Crystal record: ZnGa2S2Se2 (Cmm2)

ZnGa2S2Se2 was built from ZnAl2S2Se2 (Cmm2; itself made from ZnGa2S4 by substitution) by replacing Al by Ga.

Method
The geometry is from LDA (VASP, 450 eV cutoff) under symmetry constraints. Single-point runs followed with the hybrid HSEsol (VASP) and r2SCAN (GPAW). Values from the machine-learned potential SevenNet-0+D3(BJ) follow a separate relaxation.

Computing times, on virtual CPUs of a shared server
Method | k-points | One run
LDA (VASP) | 5×5×5 | not given
r2SCAN (GPAW) | 5×5×5 | 2 min on 2 CPUs
HSEsol (VASP) | 3×3×3 | not given
SevenNet-0+D3(BJ) | n/a | under 1 s on 1 CPU
One run is the wall time to compute the 7-atom cell from scratch, at fixed geometry with those k-points, plus any analysis of its bands, orbitals and charges, which differs between methods.

The formation energy's elemental references include the S8 molecule. In LDA, the valence edge lies off the points of symmetry and was only roughly located, which at times puts the hole mass 10% or more off.

Structure
The crystal is orthorhombic (Cmm2). Its primitive cell in extended XYZ format, in Å:
7
Lattice="3.7532 -3.6794 0 3.7532 3.6794 0 0 0 5.3526" pbc="T T T"
Ga 1.877 -1.84 2.722
Ga 1.877 1.84 2.722
S 1.956 0 4.085
S 5.551 0 4.085
Zn 0 0 5.309
Se 3.753 1.651 1.244
Se 3.753 -1.651 1.244

Zn has 2 S at 2.31 and 2 Se at 2.40 Å; Ga has 2 S at 2.29 and 2 Se at 2.40 Å.

Properties
Property | Method and value
Band gap (eV) | LDA gives 1.31, HSEsol gives 2.42, r2SCAN gives 1.96
Formation energy (eV/atom) | LDA gives −0.707, SevenNet-0+D3(BJ) gives −0.726
Volume per atom (Å³) | LDA gives 21.12, SevenNet-0+D3(BJ) gives 22.11
Bulk modulus (GPa) | LDA gives 57, SevenNet-0+D3(BJ) gives 48
Harmonic-mean electron mass (m_e) | LDA gives 0.177
Harmonic-mean hole mass (m_e) | LDA gives 0.54
Shear modulus (GPa) | LDA gives 33, SevenNet-0+D3(BJ) gives 23

In LDA the gap is nearly direct; the valence edge is mainly Se p.

Stability
At 0 K, LDA finds no imaginary vibration at the zone centre.